Relaxed structures: VSi2

The outermost plane of V on both faces of a (0001) film of VSi2 was replaced by Ti, Nb or Ta. The film has 12 atoms in its cell. They relaxed, at the in-plane lattice that an earlier step gave it.

A (0001) film of VSi2, about 8 Å thick, relaxed in PBE (Quantum ESPRESSO) (doubtful):
12
Lattice="4.5773 0 0 -2.2886 3.964 0 0 0 19.3629" pbc="T T F"
Si 3.387 0.662 6.444
Si -1.098 3.302 6.444
V 1.144 1.982 6.571
V 2.289 0 8.65
Si 0.006 1.288 8.605
Si 2.282 2.676 8.605
V -1.144 1.982 10.713
Si 1.112 0.649 10.758
Si 1.177 3.315 10.758
V 1.144 1.982 12.792
Si 3.409 0.7 12.919
Si -1.12 3.264 12.919

A (0001) film of VSi2, about 8 Å thick, with Ti for the outermost V, relaxed in PBE (Quantum ESPRESSO) (doubtful):
12
Lattice="4.5773 0 0 -2.2886 3.964 0 0 0 19.4951" pbc="T T F"
Ti 1.144 1.982 6.458
Si 3.398 0.654 6.551
Si -1.11 3.31 6.551
V 2.289 0 8.715
Si 0.016 1.299 8.672
Si 2.273 2.665 8.672
Si 1.117 0.663 10.824
V -1.144 1.982 10.78
Si 1.172 3.301 10.824
Si 3.421 0.694 12.944
Si -1.133 3.27 12.944
Ti 1.144 1.982 13.038

A (0001) film of VSi2, about 8 Å thick, with Nb for the outermost V, relaxed in PBE (Quantum ESPRESSO) (doubtful):
12
Lattice="4.5773 0 0 -2.2886 3.964 0 0 0 19.4951" pbc="T T F"
Si 3.399 0.648 6.521
Nb 1.144 1.982 6.499
Si -1.11 3.316 6.521
V 2.289 0 8.72
Si 0.006 1.283 8.68
Si 2.282 2.681 8.68
Si 1.108 0.647 10.815
V -1.144 1.982 10.775
Si 1.181 3.317 10.815
Si 3.426 0.696 12.974
Nb 1.144 1.982 12.996
Si -1.138 3.268 12.974

A (0001) film of VSi2, about 8 Å thick, with Ta for the outermost V, relaxed in PBE (Quantum ESPRESSO) (doubtful):
12
Lattice="4.5773 0 0 -2.2886 3.964 0 0 0 19.4951" pbc="T T F"
Si 3.396 0.65 6.472
Ta 1.144 1.982 6.533
Si -1.107 3.314 6.472
V 2.289 0 8.696
Si -0.004 1.284 8.693
Si 2.293 2.68 8.693
Si 1.114 0.638 10.803
V -1.144 1.982 10.799
Si 1.175 3.326 10.803
Si 3.424 0.699 13.023
Ta 1.144 1.982 12.962
Si -1.135 3.265 13.023
